Relaxed structures: Ti4AlN3

The amount of Ta in Ti4AlN3 was varied, by putting it in place of one Al atom in cells of 64 and 32 atoms. In each cell the atoms and the lattice relaxed.

Ta substituting for Al in Ti4AlN3 (P63/mmc), 12.5% Ta, relaxed in r2SCAN:
{"group": "P-6m2", "cell": {"a": 5.953, "c": 23.556}, "sites": [["Al", "1f", "2/3", "1/3", 0.5], ["Al", "3j", 0.5054, 0.0108, 0], ["Al", "3k", 0.1667, 0.3333, 0.5], ["N", "2g", 0, 0, 0.3561], ["N", "2h", "1/3", "2/3", 0.2512], ["N", "2i", "2/3", "1/3", 0.1472], ["N", "6n", 0.1675, 0.3351, 0.1462], ["N", "6n", 0.3335, 0.1667, 0.2512], ["N", "6n", 0.5, 0, 0.3559], ["Ta", "1a", 0, 0, 0], ["Ti", "2g", 0, 0, 0.1973], ["Ti", "2h", "1/3", "2/3", 0.0957], ["Ti", "2h", "1/3", "2/3", 0.4049], ["Ti", "2i", "2/3", "1/3", 0.305], ["Ti", "6n", 0.1667, 0.3333, 0.3047], ["Ti", "6n", 0.3333, 0.1666, 0.4049], ["Ti", "6n", 0.3333, "1/6", 0.0975], ["Ti", "6n", 0.5, 0, 0.1976]]}

Ta substituting for Al in Ti4AlN3 (P63/mmc), 12.5% Ta, relaxed in PBEsol:
{"group": "P-6m2", "cell": {"a": 5.918, "c": 23.4}, "sites": [["Al", "1f", "2/3", "1/3", 0.5], ["Al", "3j", 0.5045, 0.009, 0], ["Al", "3k", 0.1667, 0.3334, 0.5], ["N", "2g", 0, 0, 0.3563], ["N", "2h", "1/3", "2/3", 0.2511], ["N", "2i", "2/3", "1/3", 0.1468], ["N", "6n", 0.1674, 0.3349, 0.146], ["N", "6n", 0.3334, 0.1667, 0.2511], ["N", "6n", 0.5, 0.0001, 0.3561], ["Ta", "1a", 0, 0, 0], ["Ti", "2g", 0, 0, 0.1973], ["Ti", "2h", "1/3", "2/3", 0.0964], ["Ti", "2h", "1/3", "2/3", 0.4045], ["Ti", "2i", "2/3", "1/3", 0.3048], ["Ti", "6n", 0.1667, 0.3333, 0.3046], ["Ti", "6n", 0.3331, 0.1666, 0.0977], ["Ti", "6n", 0.3333, 0.1666, 0.4045], ["Ti", "6n", 0.5, 0, 0.1976]]}

Ta substituting for Al in Ti4AlN3 (P63/mmc), 12.5% Ta, relaxed in r2SCAN+D3(BJ)-ATM:
{"group": "P-6m2", "cell": {"a": 5.937, "c": 23.486}, "sites": [["Al", "1f", "2/3", "1/3", 0.5], ["Al", "3j", 0.5054, 0.0108, 0], ["Al", "3k", 0.1667, 0.3334, 0.5], ["N", "2g", 0, 0, 0.3562], ["N", "2h", "1/3", "2/3", 0.2512], ["N", "2i", "2/3", "1/3", 0.1472], ["N", "6n", 0.1676, 0.3351, 0.1462], ["N", "6n", 0.3334, 0.1667, 0.2512], ["N", "6n", 0.5, 0, 0.356], ["Ta", "1a", 0, 0, 0], ["Ti", "2g", 0, 0, 0.1973], ["Ti", "2h", "1/3", "2/3", 0.0955], ["Ti", "2h", "1/3", "2/3", 0.4051], ["Ti", "2i", "2/3", "1/3", 0.305], ["Ti", "6n", 0, 0.5, 0.1976], ["Ti", "6n", 0.1667, 0.3333, 0.3047], ["Ti", "6n", 0.3333, 0.1666, 0.4051], ["Ti", "6n", 0.3335, 0.1667, 0.0973]]}

Ta substituting for Al in Ti4AlN3 (P63/mmc), 25% Ta, spin-polarized, relaxed in r2SCAN:
{"group": "P-6m2", "cell": {"a": 2.978, "c": 47.309}, "sites": [["Al", "1b", 0, 0, 0.5], ["Al", "2h", "1/3", "2/3", 0.2526], ["N", "2g", 0, 0, 0.1809], ["N", "2g", 0, 0, 0.3242], ["N", "2h", "1/3", "2/3", 0.0766], ["N", "2h", "1/3", "2/3", 0.4284], ["N", "2i", "2/3", "1/3", 0.1289], ["N", "2i", "2/3", "1/3", 0.3763], ["Ta", "1a", 0, 0, 0], ["Ti", "2g", 0, 0, 0.1023], ["Ti", "2g", 0, 0, 0.403], ["Ti", "2h", "1/3", "2/3", 0.1554], ["Ti", "2h", "1/3", "2/3", 0.3497], ["Ti", "2i", "2/3", "1/3", 0.0521], ["Ti", "2i", "2/3", "1/3", 0.2053], ["Ti", "2i", "2/3", "1/3", 0.2999], ["Ti", "2i", "2/3", "1/3", 0.4527]]}

Ta substituting for Al in Ti4AlN3 (P63/mmc), 25% Ta, spin-polarized, relaxed in PBEsol (doubtful):
{"group": "P-6m2", "cell": {"a": 2.957, "c": 47.043}, "sites": [["Al", "1b", 0, 0, 0.5], ["Al", "2h", "1/3", "2/3", 0.2525], ["N", "2g", 0, 0, 0.1809], ["N", "2g", 0, 0, 0.324], ["N", "2h", "1/3", "2/3", 0.0764], ["N", "2h", "1/3", "2/3", 0.4285], ["N", "2i", "2/3", "1/3", 0.1287], ["N", "2i", "2/3", "1/3", 0.3762], ["Ta", "1a", 0, 0, 0], ["Ti", "2g", 0, 0, 0.1022], ["Ti", "2g", 0, 0, 0.4029], ["Ti", "2h", "1/3", "2/3", 0.1552], ["Ti", "2h", "1/3", "2/3", 0.3495], ["Ti", "2i", "2/3", "1/3", 0.0521], ["Ti", "2i", "2/3", "1/3", 0.205], ["Ti", "2i", "2/3", "1/3", 0.2999], ["Ti", "2i", "2/3", "1/3", 0.4526]]}

Ta substituting for Al in Ti4AlN3 (P63/mmc), 25% Ta, spin-polarized, relaxed in r2SCAN+D3(BJ)-ATM:
{"group": "P-6m2", "cell": {"a": 2.968, "c": 47.196}, "sites": [["Al", "1b", 0, 0, 0.5], ["Al", "2h", "1/3", "2/3", 0.2526], ["N", "2g", 0, 0, 0.181], ["N", "2g", 0, 0, 0.3241], ["N", "2h", "1/3", "2/3", 0.0766], ["N", "2h", "1/3", "2/3", 0.4285], ["N", "2i", "2/3", "1/3", 0.1289], ["N", "2i", "2/3", "1/3", 0.3763], ["Ta", "1a", 0, 0, 0], ["Ti", "2g", 0, 0, 0.1022], ["Ti", "2g", 0, 0, 0.403], ["Ti", "2h", "1/3", "2/3", 0.1554], ["Ti", "2h", "1/3", "2/3", 0.3496], ["Ti", "2i", "2/3", "1/3", 0.052], ["Ti", "2i", "2/3", "1/3", 0.2054], ["Ti", "2i", "2/3", "1/3", 0.2998], ["Ti", "2i", "2/3", "1/3", 0.4529]]}
